BaHgOTe (Pm)

BaHgOTe was built from BaHgOS (Pm; itself made from BaCdO2 by substitution) by replacing S by Te.

We optimised the atoms and lattice with plane-wave PBE, keeping the symmetry. For comparison we relaxed it with the machine-learned potential MACE-MPA-0.

Computing times, on virtual CPUs of a shared Intel Xeon (Granite Rapids) server
Method | k-points | One run
PBE | 4×7×2 | 3.2 min on 1 CPU
r2SCAN | 4×7×2 | 5.2 min on 4 CPUs
MACE-MPA-0 | n/a | under 1 s on 1 CPU
One run is the wall time to compute the 16-atom cell from scratch, at fixed geometry with those k-points, plus any analysis of its bands, orbitals and charges, which differs between methods.

An atom moved by 0.8 Å as the cell relaxed, so its bonds may not be those that it was built with. A machine-learned potential finds that this structure, once disturbed, distorts and gains at least 92 meV per atom.

The crystal is monoclinic (Pm). Its primitive cell in extended XYZ format, in Å:
16
Lattice="7.3312 0 0.6732 0 4.0075 0 1.2618 0 15.3474" pbc="T T T"
O 6.333 2.004 15.352
O 4.445 0 3.582
O 8.159 2.004 11.789
O 0.582 0 4.153
Te 6.05 0 8.392
Te 3.09 2.004 7.039
Te 1.058 0 0.593
Te 4.179 2.004 12.091
Ba 6.97 0 13.583
Ba 2.487 2.004 3.431
Ba 2.16 0 10.015
Ba 6.088 2.004 4.868
Hg 4.079 2.004 14.934
Hg 6.394 2.004 10.364
Hg 5.467 0 1.625
Hg 1.202 0 6.356

Formation energy (eV/atom): PBE gives −1.179, MACE-MPA-0 gives −1.245
Volume per atom (Å³): PBE gives 27.97, MACE-MPA-0 gives 28.46

It has no band gap in PBE.

At 0 K, MACE-MPA-0 finds it unstable, with imaginary vibration at the zone centre (down to 38i cm⁻¹).